Relaxed structures: In2GaAlSb4

In In2GaAlSb4, one Ga atom in 4 was replaced by Mg or Si. All runs used one cell of 32 atoms, in which the atoms and the lattice relaxed.

Mg substituting for Ga in In2GaAlSb4 (P-4m2), 1 in 4, relaxed in r2SCAN (VASP):
{"group": "I-4m2", "cell": {"a": 9.0, "c": 25.638}, "sites": [["Al", "2c", 0, 0.5, 0.25], ["Al", "2d", 0, 0.5, 0.75], ["Al", "4e", 0, 0, 0.247], ["Ga", "2b", 0, 0, 0.5], ["Ga", "4f", 0, 0.5, 0.0022], ["In", "16j", 0.2456, 0.2495, 0.375], ["Mg", "2a", 0, 0, 0], ["Sb", "8i", 0, 0.2463, 0.3064], ["Sb", "8i", 0, 0.2508, 0.5576], ["Sb", "8i", 0, 0.2523, 0.8098], ["Sb", "8i", 0, 0.2565, 0.0603]]}

Mg substituting for Ga in In2GaAlSb4 (P-4m2), 1 in 4, relaxed in PBEsol (VASP):
{"group": "I-4m2", "cell": {"a": 8.956, "c": 25.488}, "sites": [["Al", "2c", 0, 0.5, 0.25], ["Al", "2d", 0, 0.5, 0.75], ["Al", "4e", 0, 0, 0.2465], ["Ga", "2b", 0, 0, 0.5], ["Ga", "4f", 0, 0.5, 0.0023], ["In", "16j", 0.245, 0.2488, 0.375], ["Mg", "2a", 0, 0, 0], ["Sb", "8i", 0, 0.2458, 0.3064], ["Sb", "8i", 0, 0.2509, 0.5574], ["Sb", "8i", 0, 0.2528, 0.8103], ["Sb", "8i", 0, 0.2566, 0.0605]]}

Si substituting for Ga in In2GaAlSb4 (P-4m2), 1 in 4, relaxed in r2SCAN (VASP):
{"group": "I-4m2", "cell": {"a": 9.023, "c": 25.322}, "sites": [["Al", "2c", 0, 0.5, 0.25], ["Al", "2d", 0, 0.5, 0.75], ["Al", "4e", 0, 0, 0.2516], ["Ga", "2b", 0, 0, 0.5], ["Ga", "4f", 0, 0.5, 0.5008], ["In", "16j", 0.2477, 0.2497, 0.8755], ["Sb", "8i", 0, 0.2476, 0.0566], ["Sb", "8i", 0, 0.2488, 0.8077], ["Sb", "8i", 0, 0.2497, 0.5583], ["Sb", "8i", 0, 0.2521, 0.3095], ["Si", "2a", 0, 0, 0]]}

Si substituting for Ga in In2GaAlSb4 (P-4m2), 1 in 4, relaxed in PBEsol (VASP):
{"group": "I-4m2", "cell": {"a": 8.991, "c": 25.173}, "sites": [["Al", "2c", 0, 0.5, 0.25], ["Al", "2d", 0, 0.5, 0.75], ["Al", "4e", 0, 0, 0.252], ["Ga", "2b", 0, 0, 0.5], ["Ga", "4f", 0, 0.5, 0.501], ["In", "16j", 0.2473, 0.2498, 0.8756], ["Sb", "8i", 0, 0.2476, 0.0567], ["Sb", "8i", 0, 0.2485, 0.8077], ["Sb", "8i", 0, 0.2496, 0.5582], ["Sb", "8i", 0, 0.2524, 0.3098], ["Si", "2a", 0, 0, 0]]}
